Trigonal Zn2ZrGeO6 from first principles

This crystal was modelled from Zn2SnGeO6 (R3; itself made from ZnSnO3 by substitution) by replacing Sn by Zr.

Method
VASP relaxed the cell in PBEsol, with PBE PAW potentials (O, Zn, Ge_d, Zr_sv), a 520 eV cutoff, Gaussian smearing of 0.02 eV. That geometry also served for the hybrid HSE06@PBE (GPAW). A copy was also relaxed with the machine-learned potential SevenNet-l3i5.

Computing times, on virtual CPUs of a shared server
Method | k-points | One run
PBEsol (VASP) | 6×6×6 | not given
r2SCAN (VASP) | 6×6×6 | not given
HSE06@PBE (GPAW) | 3×3×3 | 1.9 min on 2 CPUs
SevenNet-l3i5 | n/a | under 1 s on 1 CPU
One run is the wall time to compute the 10-atom cell from scratch, at fixed geometry with those k-points, plus any analysis of its bands, orbitals and charges, which differs between methods.

Structure
data_Zn2ZrGeO6
_symmetry_space_group_name_H-M 'R3'
_symmetry_Int_Tables_number 146
_cell_length_a 5.151
_cell_length_b 5.151
_cell_length_c 13.846
_cell_angle_alpha 90
_cell_angle_beta 90
_cell_angle_gamma 120
loop_
_atom_site_label
_atom_site_fract_x
_atom_site_fract_y
_atom_site_fract_z
O1 0.0183 0.3019 0.0896
O2 0.6303 0.0042 0.2642
Zn1 0 0 0.7138
Zn2 0 0 0.2276
Ge1 0 0 0.0028
Zr1 0 0 0.4974

Zr has 6 O at 2.04 to 2.15 Å; Zn has 6 O at 1.98 to 2.43 Å; Ge has 6 O at 1.89 to 1.93 Å.

Properties
Property | Method and value
Band gap (eV) | PBEsol gives 3.13, HSE06@PBE gives 5.07
Formation energy (eV/atom) | PBEsol gives −2.137, SevenNet-l3i5 gives −1.995
Volume per atom (Å³) | PBEsol gives 10.61, SevenNet-l3i5 gives 11.06
Bulk modulus (GPa) | SevenNet-l3i5 gives 178
Harmonic-mean electron mass (m_e) | PBEsol gives 0.338
Harmonic-mean hole mass (m_e) | PBEsol gives 3.51

In PBEsol the gap is direct; the valence edge is mainly O p and Zn d; the conduction edge is mainly O s and Zn s.

Stability
At 0 K, SevenNet-l3i5 finds no imaginary vibration in a supercell of 80 atoms.